Relaxed structures: HGaO2

The crystal structure of HGaO2 was changed from Pmn21 to P213, Pnnm or Pa-3. The composition was held, and the atoms and the lattice relaxed within each structure's symmetry.

HGaO2 (P213), relaxed in PBE (VASP):
{"group": "P2_13", "cell": {"a": 5.003}, "sites": [["Ga", "4a", 0.0098, 0.0098, 0.0098], ["H", "4a", 0.0184, 0.5184, 0.9816], ["O", "4a", 0.1404, 0.8596, 0.3596], ["O", "4a", 0.1421, 0.6421, 0.8579]]}

HGaO2 (Pnnm), unstable to distortion according to a learned potential, relaxed in PBE (VASP):
{"group": "Pnnm", "cell": {"a": 4.312, "b": 4.96, "c": 3.006}, "sites": [["Ga", "2a", 0, 0, 0], ["H", "2c", 0, 0.5, 0], ["O", "4g", 0.2325, 0.3615, 0]]}

HGaO2 (Pa-3), relaxed in PBE (VASP):
{"group": "Pa-3", "cell": {"a": 4.99}, "sites": [["Ga", "4a", 0, 0, 0], ["H", "4b", 0, 0, 0.5], ["O", "8c", 0.1388, 0.6388, 0.8612]]}
